Relaxed structures: Hf3Se4Te2

One point defect at a time was put into Hf3Se4Te2: Hf vacancy (next to 6 Se); Hf vacancy (next to 3 Se and 3 Te); Se interstitial. The perfect cell has 27 atoms. Its lattice was held, and the atoms relaxed.

Hf3Se4Te2 (C2/m), relaxed in r2SCAN+D3(BJ):
{"group": "C2/m", "cell": {"a": 14.712, "b": 3.831, "c": 9.156, "beta": 106.9}, "sites": [["Hf", "2a", 0, 0, 0], ["Hf", "4i", 0.1629, 0.5, 0.324], ["Se", "4i", 0.024, 0.5, 0.8105], ["Se", "4i", 0.1868, 0, 0.1365], ["Te", "4i", 0.1341, 0, 0.5414]]}

A neutral Hf vacancy (next to 6 Se) in Hf3Se4Te2 (C2/m), 27-atom cell, relaxed in r2SCAN+D3(BJ):
{"group": "C2/m", "cell": {"a": 14.712, "b": 11.493, "c": 9.156, "beta": 106.9}, "sites": [["Hf", "4g", 0, 0.3272, 0], ["Hf", "4i", 0.1608, 0.5, 0.3164], ["Hf", "8j", 0.1588, 0.1635, 0.3117], ["Se", "4i", 0.0229, 0.5, 0.8095], ["Se", "4i", 0.1946, 0, 0.1469], ["Se", "8j", 0.0211, 0.1726, 0.807], ["Se", "8j", 0.1888, 0.3338, 0.1347], ["Te", "4i", 0.1354, 0, 0.542], ["Te", "8j", 0.1339, 0.3338, 0.5398]]}

A neutral Hf vacancy (next to 6 Se) in Hf3Se4Te2 (C2/m), 27-atom cell, relaxed in rVV10:
{"group": "C2/m", "cell": {"a": 14.731, "b": 11.613, "c": 9.191, "beta": 106.19}, "sites": [["Hf", "4g", 0, 0.3269, 0], ["Hf", "4i", 0.1603, 0.5, 0.3169], ["Hf", "8j", 0.1585, 0.1625, 0.3089], ["Se", "4i", 0.0249, 0.5, 0.8074], ["Se", "4i", 0.1946, 0, 0.1399], ["Se", "8j", 0.0235, 0.1717, 0.8063], ["Se", "8j", 0.1905, 0.3344, 0.1324], ["Te", "4i", 0.1342, 0, 0.5426], ["Te", "8j", 0.133, 0.3325, 0.5417]]}

A neutral Hf vacancy (next to 3 Se and 3 Te) in Hf3Se4Te2 (C2/m), 27-atom cell, relaxed in r2SCAN+D3(BJ):
26
Lattice="-2.7368 0 8.7377 7.3558 -5.7467 0.0632 7.3558 5.7467 0.0632" pbc="T T T"
Hf 7.283 -1.916 0.086
Se 2.341 -0.078 1.145
Se 9.702 -1.916 1.192
Se 9.696 1.993 1.208
Se 6.407 3.831 1.731
Se 6.46 -3.806 1.78
Se 6.46 -0.025 1.78
Hf 1.532 1.793 2.626
Hf 8.888 0.123 2.689
Hf 8.78 3.831 2.952
Te 4.049 1.808 4.017
Te 4.039 -1.916 4.099
Te 11.405 0.108 4.08
Te 0.425 0.115 4.688
Te 7.781 1.8 4.751
Te 9.767 -1.916 5.082
Hf 2.969 -0.012 6.085
Hf 10.325 1.927 6.148
Se 5.398 -3.824 7.148
Se 5.398 -0.007 7.148
Se 5.405 3.831 7.176
Se 2.126 -1.916 7.681
Se 9.478 0.126 7.731
Se 2.122 1.79 7.667
Hf 4.476 2 8.695
Hf 11.832 -0.085 8.758

A neutral Hf vacancy (next to 3 Se and 3 Te) in Hf3Se4Te2 (C2/m), 27-atom cell, relaxed in rVV10:
26
Lattice="-2.6897 0 8.7884 7.3646 -5.8064 0.106 7.3646 5.8064 0.106" pbc="T T T"
Hf 7.29 -1.935 0.134
Se 2.387 -0.079 1.141
Se 9.752 -1.935 1.235
Se 9.752 2.015 1.247
Se 6.402 3.871 1.802
Se 6.447 -3.848 1.856
Se 6.447 -0.023 1.856
Hf 1.556 1.809 2.649
Hf 8.921 0.127 2.755
Hf 8.819 3.871 3.023
Te 4.106 -1.935 4.141
Te 4.104 1.81 4.055
Te 11.468 0.126 4.161
Te 0.429 0.11 4.745
Te 7.794 1.826 4.851
Te 9.762 -1.935 5.177
Hf 3 -0.013 6.154
Hf 10.365 1.948 6.26
Se 5.472 -3.862 7.219
Se 5.472 -0.009 7.219
Se 5.473 3.871 7.235
Se 2.137 -1.935 7.778
Se 2.133 1.817 7.756
Se 9.497 0.119 7.862
Hf 4.53 2.024 8.785
Hf 11.894 -0.089 8.891

A neutral Se interstitial in Hf3Se4Te2 (C2/m), 27-atom cell, relaxed in r2SCAN+D3(BJ):
28
Lattice="-2.7368 0 8.7377 7.3558 -5.7467 0.0632 7.3558 5.7467 0.0632" pbc="T T T"
Se 2.236 0.035 1.136
Se 9.594 2.063 1.078
Se 6.42 -3.707 1.596
Se 6.39 0.049 1.619
Se 6.363 3.941 1.596
Se 10.421 -2.325 1.828
Hf 8.949 -0.14 2.512
Hf 8.721 3.808 2.805
Hf 8.664 -3.938 2.962
Te 3.942 -1.816 3.964
Te 11.403 0.093 4.048
Te 3.991 1.903 4.098
Te 7.734 -1.793 4.605
Te 7.745 1.843 4.569
Te 0.215 -0.021 4.67
Hf 10.278 1.972 5.825
Hf 10.297 -1.827 5.926
Hf 2.768 0.067 5.887
Se 5.15 0.195 6.901
Se 5.306 -3.729 7.009
Se 5.336 3.889 7.029
Se 1.939 -1.884 7.44
Se 9.518 0.103 7.53
Se 2.006 2.039 7.511
Hf 4.256 -1.825 8.576
Hf 4.549 -5.648 8.661
Hf 4.404 2.017 8.707
Se 6.772 -1.11 8.768

A neutral Se interstitial in Hf3Se4Te2 (C2/m), 27-atom cell, relaxed in rVV10:
28
Lattice="-2.6897 0 8.7884 7.3646 -5.8064 0.106 7.3646 5.8064 0.106" pbc="T T T"
Se 2.289 0.042 1.138
Se 9.653 2.08 1.118
Se 6.405 -3.753 1.666
Se 6.365 0.058 1.687
Se 6.372 3.985 1.659
Se 10.471 -2.351 1.897
Hf 8.965 -0.15 2.577
Hf 8.763 3.837 2.87
Hf 8.687 -3.988 3.042
Te 4.003 -1.835 4.001
Te 11.458 0.096 4.123
Te 4.052 1.916 4.143
Te 7.74 -1.811 4.704
Te 0.214 -0.024 4.725
Te 7.752 1.871 4.67
Hf 10.323 1.996 5.927
Hf 10.343 -1.844 6.033
Hf 2.792 0.069 5.956
Se 5.216 0.2 6.958
Se 5.382 -3.758 7.076
Se 5.417 3.928 7.091
Se 1.933 -1.904 7.528
Se 2.02 2.062 7.601
Se 9.557 0.109 7.659
Hf 4.625 -5.702 8.747
Hf 4.276 -1.846 8.676
Se 6.832 -1.124 8.849
Hf 4.462 2.036 8.796
